Relaxed structures: Hf2Ta2TiSe10

In Hf2Ta2TiSe10, every Hf atom was replaced by Zr, Mo or Sn. Each began in the structure of Hf2Ta2TiSe10, and the atoms and the lattice relaxed within its symmetry.

Hf2Ta2TiSe10 (P3m1), relaxed in rev-vdW-DF2 (VASP):
{"group": "P3m1", "cell": {"a": 3.587, "c": 30.788}, "sites": [["Hf", "1a", 0, 0, 0.2022], ["Hf", "1a", 0, 0, 0.799], ["Se", "1b", "1/3", "2/3", 0.053], ["Se", "1b", "1/3", "2/3", 0.2556], ["Se", "1b", "1/3", "2/3", 0.4504], ["Se", "1b", "1/3", "2/3", 0.6498], ["Se", "1b", "1/3", "2/3", 0.8525], ["Se", "1c", "2/3", "1/3", 0.1486], ["Se", "1c", "2/3", "1/3", 0.3515], ["Se", "1c", "2/3", "1/3", 0.5449], ["Se", "1c", "2/3", "1/3", 0.7455], ["Se", "1c", "2/3", "1/3", 0.9482], ["Ta", "1a", 0, 0, 0.0006], ["Ta", "1a", 0, 0, 0.5973], ["Ti", "1a", 0, 0, 0.4008]]}
